Relaxed structures: La2Sc2BiSb

In La2Sc2BiSb, a fraction x of the Sc atoms was replaced by Zr. Every composition used one cell of 12 atoms with 4 of these sites, and the atoms and the lattice relaxed.

La2Sc2BiSb (I4mm), relaxed in PBEsol (our DFT code):
{"group": "I4mm", "cell": {"a": 4.513, "c": 16.668}, "sites": [["Bi", "2a", 0, 0, 0.204], ["La", "2a", 0, 0, 0.6513], ["La", "2a", 0, 0, 0.9996], ["Sb", "2a", 0, 0, 0.452], ["Sc", "4b", 0, 0.5, 0.3315]]}

La2Sc2BiSb (I4mm), relaxed in SG4 (VASP):
{"group": "I4mm", "cell": {"a": 4.511, "c": 16.691}, "sites": [["Bi", "2a", 0, 0, 0.2038], ["La", "2a", 0, 0, 0.6511], ["La", "2a", 0, 0, 0], ["Sb", "2a", 0, 0, 0.4522], ["Sc", "4b", 0, 0.5, 0.3314]]}

La2Sc2BiSb (I4mm), relaxed in r2SCAN+D3(BJ) (our DFT code):
{"group": "I4mm", "cell": {"a": 4.544, "c": 16.804}, "sites": [["Bi", "2a", 0, 0, 0.2051], ["La", "2a", 0, 0, 0.0012], ["La", "2a", 0, 0, 0.65], ["Sb", "2a", 0, 0, 0.4508], ["Sc", "4b", 0, 0.5, 0.3313]]}

La2Sc2BiSb (I4mm), relaxed in HSE06 (our DFT code):
{"group": "I4mm", "cell": {"a": 4.554, "c": 16.891}, "sites": [["Bi", "2a", 0, 0, 0.2054], ["La", "2a", 0, 0, 0.0022], ["La", "2a", 0, 0, 0.6497], ["Sb", "2a", 0, 0, 0.4503], ["Sc", "4b", 0, 0.5, 0.3311]]}

La2Sc2BiSb (I4mm), relaxed in HSEsol (our DFT code):
{"group": "I4mm", "cell": {"a": 4.511, "c": 16.749}, "sites": [["Bi", "2a", 0, 0, 0.2054], ["La", "2a", 0, 0, 0.0022], ["La", "2a", 0, 0, 0.6496], ["Sb", "2a", 0, 0, 0.4503], ["Sc", "4b", 0, 0.5, 0.3311]]}

La2Sc2BiSb (I4mm), relaxed in vdW-DF-cx (SIESTA):
{"group": "I4mm", "cell": {"a": 4.536, "c": 16.759}, "sites": [["Bi", "2a", 0, 0, 0.2039], ["La", "2a", 0, 0, 0.6514], ["La", "2a", 0, 0, 0.9999], ["Sb", "2a", 0, 0, 0.452], ["Sc", "4b", 0, 0.5, 0.3313]]}

La4ZrSc3Bi2Sb2 (C2), relaxed in PBEsol (our DFT code):
{"group": "C2", "cell": {"a": 6.35, "b": 16.754, "c": 6.35, "beta": 90.41}, "sites": [["Bi", "4c", 0.2482, 0.4537, 0.2514], ["La", "4c", 0.2469, 0.2494, 0.2469], ["La", "4c", 0.2474, 0.9015, 0.2474], ["Sb", "4c", 0.2484, 0.7024, 0.2513], ["Sc", "2a", 0, 0.5812, 0], ["Sc", "2b", 0, 0.0812, 0.5], ["Sc", "2b", 0, 0.5816, 0.5], ["Zr", "2a", 0, 0.0818, 0]]}

La4ZrSc3Bi2Sb2 (C2), relaxed in HSE06 (our DFT code):
{"group": "C2", "cell": {"a": 6.439, "b": 16.84, "c": 6.439, "beta": 90.58}, "sites": [["Bi", "4c", 0.2481, 0.4547, 0.2519], ["La", "4c", 0.2471, 0.2504, 0.2469], ["La", "4c", 0.2475, 0.9011, 0.2472], ["Sb", "4c", 0.2477, 0.7006, 0.2525], ["Sc", "2a", 0, 0.5811, 0], ["Sc", "2b", 0, 0.0809, 0.5], ["Sc", "2b", 0, 0.5815, 0.5], ["Zr", "2a", 0, 0.0822, 0]]}

La4ZrSc3Bi2Sb2 (C2), relaxed in HSEsol (our DFT code):
{"group": "C2", "cell": {"a": 6.377, "b": 16.709, "c": 6.376, "beta": 90.57}, "sites": [["Bi", "4c", 0.2479, 0.9547, 0.7519], ["La", "4c", 0.247, 0.7507, 0.7471], ["La", "4c", 0.2471, 0.4008, 0.7469], ["Sb", "4c", 0.2478, 0.2009, 0.7523], ["Sc", "2a", 0, 0.0814, 0], ["Sc", "2a", 0, 0.5809, 0], ["Sc", "2b", 0, 0.0811, 0.5], ["Zr", "2b", 0, 0.5821, 0.5]]}

La2ZrScBiSb (Imm2), relaxed in r2SCAN (our DFT code):
{"group": "Imm2", "cell": {"a": 4.504, "b": 4.598, "c": 16.973}, "sites": [["Bi", "2a", 0, 0, 0.7958], ["La", "2a", 0, 0, 0.0016], ["La", "2a", 0, 0, 0.3479], ["Sb", "2a", 0, 0, 0.5482], ["Sc", "2b", 0, 0.5, 0.1691], ["Zr", "2b", 0, 0.5, 0.6675]]}

La2ZrScBiSb (Imm2), relaxed in PBEsol (our DFT code):
{"group": "Imm2", "cell": {"a": 4.434, "b": 4.497, "c": 16.858}, "sites": [["Bi", "2a", 0, 0, 0.7965], ["La", "2a", 0, 0, 0.001], ["La", "2a", 0, 0, 0.3488], ["Sb", "2a", 0, 0, 0.5472], ["Sc", "2b", 0, 0.5, 0.1691], ["Zr", "2b", 0, 0.5, 0.6677]]}

La2ZrScBiSb (Imm2), relaxed in SG4 (VASP):
{"group": "Imm2", "cell": {"a": 4.438, "b": 4.49, "c": 16.876}, "sites": [["Bi", "2a", 0, 0, 0.7966], ["La", "2a", 0, 0, 0.0006], ["La", "2a", 0, 0, 0.349], ["Sb", "2a", 0, 0, 0.5471], ["Sc", "2b", 0, 0.5, 0.1691], ["Zr", "2b", 0, 0.5, 0.6679]]}

La2ZrScBiSb (Imm2), relaxed in r2SCAN+D3(BJ) (our DFT code):
{"group": "Imm2", "cell": {"a": 4.473, "b": 4.564, "c": 16.892}, "sites": [["Bi", "2a", 0, 0, 0.7961], ["La", "2a", 0, 0, 0.001], ["La", "2a", 0, 0, 0.3485], ["Sb", "2a", 0, 0, 0.5478], ["Sc", "2b", 0, 0.5, 0.1692], ["Zr", "2b", 0, 0.5, 0.6676]]}

La2ZrScBiSb (Imm2), relaxed in HSE06 (our DFT code):
{"group": "Imm2", "cell": {"a": 4.502, "b": 4.587, "c": 16.865}, "sites": [["Bi", "2b", 0, 0.5, 0.7957], ["La", "2b", 0, 0.5, 0.0014], ["La", "2b", 0, 0.5, 0.3479], ["Sb", "2b", 0, 0.5, 0.5487], ["Sc", "2a", 0, 0, 0.1689], ["Zr", "2a", 0, 0, 0.6676]]}

La2ZrScBiSb (Imm2), relaxed in HSEsol (our DFT code):
{"group": "Imm2", "cell": {"a": 4.456, "b": 4.547, "c": 16.736}, "sites": [["Bi", "2b", 0, 0.5, 0.7957], ["La", "2b", 0, 0.5, 0.0012], ["La", "2b", 0, 0.5, 0.3481], ["Sb", "2b", 0, 0.5, 0.5485], ["Sc", "2a", 0, 0, 0.169], ["Zr", "2a", 0, 0, 0.6676]]}

La2ZrScBiSb (Imm2), relaxed in vdW-DF-cx (SIESTA):
{"group": "Imm2", "cell": {"a": 4.451, "b": 4.53, "c": 16.939}, "sites": [["Bi", "2b", 0, 0.5, 0.7969], ["La", "2b", 0, 0.5, 0.0009], ["La", "2b", 0, 0.5, 0.3485], ["Sb", "2b", 0, 0.5, 0.5469], ["Sc", "2a", 0, 0, 0.1692], ["Zr", "2a", 0, 0, 0.6679]]}

La4Zr3ScBi2Sb2 (C2), relaxed in PBEsol (our DFT code):
{"group": "C2", "cell": {"a": 6.238, "b": 17.156, "c": 6.237, "beta": 90.0}, "sites": [["Bi", "4c", 0.2485, 0.5463, 0.7507], ["La", "4c", 0.2478, 0.1002, 0.7488], ["La", "4c", 0.2481, 0.7484, 0.7487], ["Sb", "4c", 0.2495, 0.2974, 0.7502], ["Sc", "2a", 0, 0.4191, 0], ["Zr", "2a", 0, 0.9188, 0], ["Zr", "2b", 0, 0.4186, 0.5], ["Zr", "2b", 0, 0.919, 0.5]]}

La4Zr3ScBi2Sb2 (C2), relaxed in HSE06 (our DFT code):
{"group": "C2", "cell": {"a": 6.334, "b": 17.231, "c": 6.334, "beta": 90.23}, "sites": [["Bi", "4c", 0.2498, 0.9544, 0.7508], ["La", "4c", 0.2491, 0.4006, 0.7495], ["La", "4c", 0.2494, 0.7505, 0.7499], ["Sb", "4c", 0.2485, 0.7017, 0.2483], ["Sc", "2b", 0, 0.081, 0.5], ["Zr", "2a", 0, 0.0817, 0], ["Zr", "2a", 0, 0.5809, 0], ["Zr", "2b", 0, 0.5816, 0.5]]}

La4Zr3ScBi2Sb2 (C2), relaxed in HSEsol (our DFT code):
{"group": "C2", "cell": {"a": 6.267, "b": 17.126, "c": 6.265, "beta": 90.13}, "sites": [["Bi", "4c", 0.2493, 0.9543, 0.7503], ["La", "4c", 0.2489, 0.4002, 0.7501], ["La", "4c", 0.2491, 0.7511, 0.7501], ["Sb", "4c", 0.2489, 0.7019, 0.2487], ["Sc", "2b", 0, 0.0809, 0.5], ["Zr", "2a", 0, 0.0815, 0], ["Zr", "2a", 0, 0.5808, 0], ["Zr", "2b", 0, 0.5814, 0.5]]}

La2Zr2BiSb (Fmm2), relaxed in r2SCAN (our DFT code):
{"group": "Fmm2", "cell": {"a": 6.278, "b": 6.278, "c": 17.592}, "sites": [["Bi", "4a", 0, 0, 0.2043], ["La", "4a", 0, 0, 0.0029], ["La", "4a", 0, 0, 0.6494], ["Sb", "4a", 0, 0, 0.4515], ["Zr", "8b", 0.25, 0.25, 0.3308]]}

La2Zr2BiSb (started in Fmm2), relaxed in PBEsol (our DFT code):
{"group": "I4mm", "cell": {"a": 4.374, "c": 17.346}, "sites": [["Bi", "2a", 0, 0, 0.7962], ["La", "2a", 0, 0, 0.3511], ["La", "2a", 0, 0, 0.9967], ["Sb", "2a", 0, 0, 0.5478], ["Zr", "4b", 0, 0.5, 0.1692]]}

La2Zr2BiSb (started in Fmm2), relaxed in SG4 (VASP):
{"group": "I4mm", "cell": {"a": 4.376, "c": 17.324}, "sites": [["Bi", "2a", 0, 0, 0.7964], ["La", "2a", 0, 0, 0.351], ["La", "2a", 0, 0, 0.9968], ["Sb", "2a", 0, 0, 0.5477], ["Zr", "4b", 0, 0.5, 0.1692]]}

La2Zr2BiSb (Fmm2), relaxed in HSE06 (our DFT code):
{"group": "Fmm2", "cell": {"a": 6.254, "b": 6.258, "c": 17.522}, "sites": [["Bi", "4a", 0, 0, 0.2045], ["La", "4a", 0, 0, 0.0027], ["La", "4a", 0, 0, 0.6496], ["Sb", "4a", 0, 0, 0.4512], ["Zr", "8b", 0.25, 0.25, 0.3309]]}

La2Zr2BiSb (Fmm2), relaxed in HSEsol (our DFT code):
{"group": "Fmm2", "cell": {"a": 6.192, "b": 6.195, "c": 17.389}, "sites": [["Bi", "4a", 0, 0, 0.2044], ["La", "4a", 0, 0, 0.0032], ["La", "4a", 0, 0, 0.6491], ["Sb", "4a", 0, 0, 0.4514], ["Zr", "8b", 0.25, 0.25, 0.3308]]}

La2Zr2BiSb (started in Fmm2), relaxed in vdW-DF-cx (SIESTA):
{"group": "I4mm", "cell": {"a": 4.393, "c": 17.466}, "sites": [["Bi", "2a", 0, 0, 0.2033], ["La", "2a", 0, 0, 0.0038], ["La", "2a", 0, 0, 0.6486], ["Sb", "2a", 0, 0, 0.4526], ["Zr", "4b", 0, 0.5, 0.3307]]}
